Trigonal Tl2MnI6O18 from first principles

The starting structure is that of Tl2TiI6O18 (R-3), with Ti replaced by Mn.

Method
VASP relaxed the atoms and the lattice in PBE+U, with PBE PAW potentials (O, Mn_pv, I, Tl_d), a 520 eV cutoff, Gaussian smearing of 0.05 eV, U = 3.9 eV on Mn d and 3×3×3 k-points along the computed cell's own vectors. r2SCAN was run once at that geometry, with no U, from the same starting spins. The spins are collinear and spin–orbit coupling is left out, so no moment has an orbital part. An atom's moment is the part within a sphere round it, so the atoms' moments needn't add up to the cell's. In a test, such moments on V to Ni lay typically 0.2 to 0.4 μB from measured ordered moments.

Computing times, on virtual CPUs of a shared server
Method | k-points | Work | Runs | Total CPU time
PBE+U (VASP) | 3×3×3 | 1 cell of 27 atoms, relaxed | 2 | 26 min
r2SCAN (VASP) | 3×3×3 | 1 cell of 27 atoms, fixed geometry | 1 | 36 min
A total includes any relaxation, mostly from another method's geometry, and further runs for band edges, spin states, other properties or references, whose cells and meshes can differ.

The PBE+U formation energy is against the pure elements, each relaxed by the same method but with no U on Mn. It includes the fitted corrections of Wang et al. (2021) that the Materials Project uses: −0.687 eV for each O and −1.668 eV for each Mn. In a test on known compounds, such values lay typically 0.05 eV per atom from measured enthalpies, and over 0.18 in one case of ten. It doesn't show whether the crystal is stable against other compounds.

Structure
The crystal is trigonal (R-3). Its 27-atom cell in JSON:
{"lattice_angstrom": [[5.8005, 3.3489, 3.8853], [-5.8005, 3.3489, 3.8853], [0.0, -6.6978, 3.8853]], "species": ["O", "O", "O", "O", "O", "O", "O", "O", "O", "O", "O", "O", "O", "O", "O", "O", "O", "O", "Mn", "I", "I", "I", "I", "I", "I", "Tl", "Tl"], "fractional": [[0.5518, 0.3236, 0.3218], [0.3218, 0.5518, 0.3236], [0.3236, 0.3218, 0.5518], [0.4482, 0.6764, 0.6782], [0.6782, 0.4482, 0.6764], [0.6764, 0.6782, 0.4482], [0.9089, 0.2945, 0.3868], [0.3868, 0.9089, 0.2945], [0.2945, 0.3868, 0.9089], [0.0911, 0.7055, 0.6132], [0.6132, 0.0911, 0.7055], [0.7055, 0.6132, 0.0911], [0.6827, 0.1017, 0.0949], [0.0949, 0.6827, 0.1017], [0.1017, 0.0949, 0.6827], [0.3173, 0.8983, 0.9051], [0.9051, 0.3173, 0.8983], [0.8983, 0.9051, 0.3173], [0.5, 0.5, 0.5], [0.7018, 0.1454, 0.3334], [0.3334, 0.7018, 0.1454], [0.1454, 0.3334, 0.7018], [0.2982, 0.8546, 0.6666], [0.6666, 0.2982, 0.8546], [0.8546, 0.6666, 0.2982], [0.8269, 0.8269, 0.8269], [0.1731, 0.1731, 0.1731]]}

Spin moments in μB, in the same order of atoms:
PBE+U: −0.03 −0.03 −0.03 −0.03 −0.03 −0.03 0.00 0.00 0.00 0.00 0.00 0.00 −0.01 −0.01 −0.01 −0.01 −0.01 −0.01 3.14 0.01 0.01 0.01 0.01 0.01 0.01 0.00 0.00
r2SCAN: 0.00 0.00 0.00 0.00 0.00 0.00 0.01 0.01 0.01 0.01 0.01 0.01 −0.01 −0.01 −0.01 −0.01 −0.01 −0.01 2.88 0.01 0.01 0.01 0.01 0.01 0.01 0.00 0.00

Results
Property | Method and value
Net spin moment of the 27-atom cell | PBE+U gives 3.00 μB, r2SCAN gives 3.00 μB
Formation energy | PBE+U gives −0.983 eV/atom
Volume | PBE+U gives 16.77 Å³ per atom

In PBE+U the state given has parallel spins, and a gap at the computed k-points. Its spins started with sizes of 5 μB on Mn. The crystal was relaxed from a start with parallel spins. No other order was tried, so the true one is left open. The relaxation kept the symmetry of the atoms and their starting spins. Any distortions of under 0.02 Å were then averaged out.